Relaxed structures: Ca2RuPt3Si4

One point defect at a time was put into Ca2RuPt3Si4: Pt-on-Si antisite (site 2 of 3); Pt vacancy (5-fold site); Ru-on-Pt antisite (5-fold site). The perfect cell has 30 atoms. Its lattice was held, and the atoms relaxed.

Ca2RuPt3Si4 (P-4m2), relaxed in r2SCAN (our DFT code):
{"group": "P-4m2", "cell": {"a": 4.13, "c": 10.022}, "sites": [["Ca", "2g", 0, 0.5, 0.7481], ["Pt", "1b", 0.5, 0.5, 0], ["Pt", "2g", 0, 0.5, 0.3711], ["Ru", "1a", 0, 0, 0], ["Si", "1c", 0.5, 0.5, 0.5], ["Si", "1d", 0, 0, 0.5], ["Si", "2g", 0, 0.5, 0.1261]]}

Ca2RuPt3Si4 (P-4m2), relaxed in PBEsol (our DFT code):
{"group": "P-4m2", "cell": {"a": 4.108, "c": 9.996}, "sites": [["Ca", "2g", 0, 0.5, 0.7487], ["Pt", "1b", 0.5, 0.5, 0], ["Pt", "2g", 0, 0.5, 0.3705], ["Ru", "1a", 0, 0, 0], ["Si", "1c", 0.5, 0.5, 0.5], ["Si", "1d", 0, 0, 0.5], ["Si", "2g", 0, 0.5, 0.1269]]}

Ca2RuPt3Si4 (P-4m2), relaxed in optB88-vdW (CP2K):
{"group": "P-4m2", "cell": {"a": 4.172, "c": 10.086}, "sites": [["Ca", "2g", 0, 0.5, 0.7491], ["Pt", "1b", 0.5, 0.5, 0], ["Pt", "2g", 0, 0.5, 0.3712], ["Ru", "1a", 0, 0, 0], ["Si", "1c", 0.5, 0.5, 0.5], ["Si", "1d", 0, 0, 0.5], ["Si", "2g", 0, 0.5, 0.127]]}

A neutral Pt-on-Si antisite (site 2 of 3) in Ca2RuPt3Si4 (P-4m2), 30-atom cell, relaxed in r2SCAN (our DFT code):
{"group": "C222", "cell": {"a": 5.841, "b": 17.524, "c": 10.022}, "sites": [["Ca", "4k", 0.25, 0.25, 0.7471], ["Ca", "8l", 0.2405, 0.0827, 0.2516], ["Pt", "2b", 0, 0.5, 0], ["Pt", "2d", 0, 0, 0.5], ["Pt", "4g", 0, 0.1676, 0], ["Pt", "4k", 0.25, 0.25, 0.376], ["Pt", "8l", 0.2236, 0.4124, 0.6416], ["Ru", "2a", 0, 0, 0], ["Ru", "4g", 0, 0.332, 0], ["Si", "2c", 0, 0.5, 0.5], ["Si", "4h", 0, 0.1573, 0.5], ["Si", "4h", 0, 0.332, 0.5], ["Si", "4k", 0.25, 0.25, 0.1291], ["Si", "8l", 0.2477, 0.4158, 0.8775]]}

A neutral Pt-on-Si antisite (site 2 of 3) in Ca2RuPt3Si4 (P-4m2), 30-atom cell, relaxed in PBEsol (our DFT code):
{"group": "C222", "cell": {"a": 5.809, "b": 17.428, "c": 9.996}, "sites": [["Ca", "4k", 0.25, 0.25, 0.7477], ["Ca", "8l", 0.2402, 0.0826, 0.2511], ["Pt", "2b", 0, 0.5, 0], ["Pt", "2d", 0, 0, 0.5], ["Pt", "4g", 0, 0.1677, 0], ["Pt", "4k", 0.25, 0.25, 0.3755], ["Pt", "8l", 0.2236, 0.4126, 0.6417], ["Ru", "2a", 0, 0, 0], ["Ru", "4g", 0, 0.332, 0], ["Si", "2c", 0, 0.5, 0.5], ["Si", "4h", 0, 0.1572, 0.5], ["Si", "4h", 0, 0.332, 0.5], ["Si", "4k", 0.25, 0.25, 0.1302], ["Si", "8l", 0.2478, 0.4157, 0.8771]]}

A neutral Pt vacancy (5-fold site) in Ca2RuPt3Si4 (P-4m2), 30-atom cell, relaxed in r2SCAN (our DFT code):
29
Lattice="4.1305 4.1305 0 -8.2609 4.1305 0 0 0 10.0216" pbc="T T T"
Pt -2.093 2.07 0.002
Pt -6.168 6.191 0.002
Si -6.186 4.114 1.267
Si -2.075 4.147 1.267
Si 2.065 4.13 1.269
Ca 0 2.065 2.433
Ca -4.138 6.209 2.564
Ca 0.008 6.182 2.564
Pt -6.202 4.139 3.73
Pt -2.059 4.122 3.73
Pt 2.065 4.13 3.701
Si -4.13 4.13 5.038
Si -2.065 6.196 5.035
Si -0.003 0.257 5.087
Si -1.814 2.059 5.085
Si 1.814 2.071 5.085
Si 0.003 3.873 5.087
Pt 0.098 6.098 6.195
Pt -4.228 6.293 6.195
Ca -6.201 4.139 7.455
Ca -2.06 4.122 7.455
Ca 2.065 4.13 7.501
Si -4.137 2.078 8.7
Si -4.124 6.183 8.7
Si 0 2.065 8.887
Ru -4.13 4.13 9.992
Ru -0.004 4.155 10.012
Pt -2.065 6.196 9.986
Ru -4.127 8.236 10.012

A neutral Pt vacancy (5-fold site) in Ca2RuPt3Si4 (P-4m2), 30-atom cell, relaxed in PBEsol (our DFT code):
29
Lattice="4.1078 4.1078 0 -8.2156 4.1078 0 0 0 9.9963" pbc="T T T"
Si -6.154 4.095 1.271
Si -2.061 4.121 1.271
Si 2.054 4.108 1.269
Ca 0 2.054 2.428
Ca -4.115 6.173 2.549
Ca 0.007 6.15 2.549
Pt -6.172 4.12 3.719
Pt -2.043 4.095 3.719
Pt 2.054 4.108 3.693
Si -4.108 4.108 5.025
Si -2.054 6.162 5.021
Si -0.005 0.251 5.086
Si -1.808 2.046 5.084
Si 1.808 2.062 5.084
Si 0.005 3.857 5.086
Pt 0.095 6.066 6.19
Pt -4.203 6.257 6.19
Ca -6.165 4.114 7.441
Ca -2.051 4.101 7.441
Ca 2.054 4.108 7.488
Si -4.114 2.066 8.669
Si -4.101 6.15 8.669
Si 0 2.054 8.823
Pt -2.079 2.059 9.993
Ru -4.108 4.108 9.968
Ru -0.004 4.13 9.981
Pt -6.137 6.157 9.993
Pt -2.054 6.162 9.963
Ru -4.104 8.194 9.981

A neutral Ru-on-Pt antisite (5-fold site) in Ca2RuPt3Si4 (P-4m2), 30-atom cell, relaxed in r2SCAN (our DFT code):
30
Lattice="4.1305 4.1305 0 -8.2609 4.1305 0 0 0 10.0216" pbc="T T T"
Ru -4.13 4.13 0.012
Pt -2.065 6.196 0.004
Si 2.065 4.13 1.244
Si -6.202 4.13 1.266
Si -2.059 4.131 1.266
Ca 0 2.065 2.507
Ca -4.138 6.212 2.541
Ca 0.008 6.179 2.541
Pt -6.182 4.13 3.722
Pt -2.078 4.131 3.722
Pt 2.065 4.13 3.691
Si -0.007 0.066 5.021
Si -2.01 2.053 5.034
Si 2.01 2.078 5.034
Si -4.13 4.13 5.021
Si 0.007 4.065 5.021
Si -2.065 6.196 5.005
Ru 0 2.065 6.299
Pt -4.138 6.221 6.291
Pt 0.008 6.171 6.291
Ca -6.176 4.119 7.494
Ca -2.085 4.142 7.494
Ca 2.065 4.13 7.518
Si 0 2.065 8.728
Si -4.135 2.077 8.764
Si -4.126 6.184 8.764
Ru 0 0 10.008
Pt -2.064 2.069 10.018
Ru 0 4.131 10.008
Pt -6.197 6.192 10.018

A neutral Ru-on-Pt antisite (5-fold site) in Ca2RuPt3Si4 (P-4m2), 30-atom cell, relaxed in PBEsol (our DFT code):
30
Lattice="4.1078 4.1078 0 -8.2156 4.1078 0 0 0 9.9963" pbc="T T T"
Ru -4.108 4.108 0.013
Pt -2.054 6.162 0.005
Si 2.054 4.108 1.248
Si -6.169 4.108 1.271
Si -2.047 4.108 1.271
Ca 0 2.054 2.498
Ca 0.007 6.146 2.527
Ca -4.115 6.178 2.527
Pt -6.148 4.108 3.708
Pt -2.067 4.108 3.708
Pt 2.054 4.108 3.677
Si -0.007 0.059 5.008
Si -2.006 2.041 5.021
Si 2.006 2.067 5.021
Si 0.007 4.048 5.008
Si -4.108 4.108 5.011
Si -2.054 6.162 4.994
Ru 0 2.054 6.282
Pt 0.007 6.137 6.284
Pt -4.114 6.186 6.284
Ca -6.145 4.1 7.48
Ca -2.07 4.116 7.48
Ca 2.054 4.108 7.503
Si -4.112 2.066 8.734
Si 0 2.054 8.695
Si -4.103 6.149 8.734
Ru 0.001 0.001 9.982
Pt -2.051 2.058 9.992
Pt 2.051 2.05 9.992
Ru -0.001 4.107 9.982

A neutral Ru-on-Pt antisite (5-fold site) in Ca2RuPt3Si4 (P-4m2), 30-atom cell, relaxed in optB88-vdW (CP2K):
30
Lattice="4.1718 4.1718 0 -8.3437 4.1718 0 0 0 10.086" pbc="T T T"
Ru -4.172 4.172 0.016
Pt -2.086 6.258 0.008
Si -6.266 4.173 1.284
Si -2.077 4.171 1.284
Si 2.086 4.172 1.257
Ca 0 2.086 2.512
Ca 0.007 6.241 2.547
Ca -4.179 6.275 2.547
Pt -6.242 4.174 3.747
Pt -2.102 4.17 3.747
Pt 2.086 4.172 3.714
Si -2.086 6.258 5.037
Si -0.007 0.058 5.054
Si -2.04 2.071 5.07
Si 2.04 2.1 5.07
Si 0.007 4.114 5.054
Si -4.172 4.172 5.059
Ru 0 2.086 6.331
Pt 0.004 6.232 6.338
Pt -4.176 6.283 6.338
Ca -6.24 4.163 7.552
Ca -2.104 4.181 7.552
Ca 2.086 4.172 7.576
Si -4.177 2.1 8.814
Si 0 2.086 8.762
Si -4.167 6.244 8.814
Ru 0.001 0.001 10.068
Pt -2.082 2.09 10.079
Pt 2.082 2.081 10.079
Ru -0.001 4.17 10.068
